Computed properties of InGa3AsSb3 (R3m)

The starting structure is that of GaSb (F-43m), with 1/4 of the Ga replaced by In and 1/4 of the Sb replaced by As in one ordered arrangement.

Method
The geometry is from PBE (Quantum ESPRESSO, 50 Ry cutoff) under symmetry constraints. Values from the machine-learned potential PET-OMAD-S follow a separate relaxation.

Computing times, on virtual CPUs of a shared server
Method | k-points | One run
PBE (Quantum ESPRESSO) | 6×6×6 | 5.1 min on 8 CPUs
r2SCAN (VASP) | 6×6×6 | not given
PET-OMAD-S | n/a | under 1 s on 1 CPU
One run is the wall time to compute the 8-atom cell from scratch, at fixed geometry with those k-points, plus any analysis of its bands, orbitals and charges, which differs between methods.

The density of states is a broadened average over interpolated bands, and can be 20% or more from the value at the Fermi level itself. The orbitals' densities at the program's own Fermi level add up to more than the PBE density of states. Two such values in three are over 10% too low, and some by half.

Structure
Trigonal, R3m (No. 160, hexagonal axes), with a = 8.765 Å, c = 10.762 Å
Ga 9b (0.3445, 0.1723, 0.1639)
As 3a (0, 0, 0.7587)
In 3a (0, 0, 0.5094)
Sb 9b (0.1614, 0.3228, 0.0800)

Properties
Property | PBE | PET-OMAD-S
Formation energy (eV/atom) | −0.165 | −0.128
Volume per atom (Å³) | 29.83 | 28.44
Bulk modulus (GPa) | n/a | 49
Density of states at E_F (states/eV per atom) | 0.03 | n/a

It has no band gap in PBE.

Stability
At 0 K, PET-OMAD-S finds no imaginary vibration in a supercell of 64 atoms.